Relaxed structures: PdZrWS6

Sheets with different numbers of layers were taken from layered PdZrWS6, stacked as in the bulk. Each sheet stands free in vacuum, and its atoms and in-plane lattice relaxed.

A sheet of PdZrWS6 (Cm), 1 layer, relaxed in PBE+D3(BJ) (VASP):
9
Lattice="9.2511 -0.0094 0 -0.5707 3.2085 0 0 0 16.6339" pbc="T T F"
S 1.48 0.263 6.486
S 4.238 0.754 7.018
S 6.8 2.865 6.969
W 2.367 2.076 7.87
Pd 0.039 0.007 8.29
Zr 6.301 1.121 8.776
S 1.952 0.347 9.566
S 4.198 2.402 9.579
S 7.346 2.962 10.193

A sheet of PdZrWS6 (Cm), 2 layers, relaxed in PBE+D3(BJ) (VASP):
18
Lattice="9.2798 -0.0044 0 -0.5708 3.2088 0 0 0 22.2059" pbc="T T F"
S 1.493 0.266 6.458
S 4.263 0.758 7.007
S 6.796 2.864 6.989
W 2.381 2.079 7.843
Pd 0.037 0.007 8.261
Zr 6.291 1.119 8.8
S 1.952 0.347 9.526
S 4.18 2.399 9.591
S 7.385 2.969 10.145
S 0.164 1.684 12.09
S 6.028 1.072 12.542
S 2.881 2.168 12.617
W 1.592 0.283 13.488
Pd 7.959 1.416 13.851
Zr 4.954 2.536 14.345
S 3.435 0.611 15.174
S 0.574 1.757 15.167
S 6.581 1.171 15.747
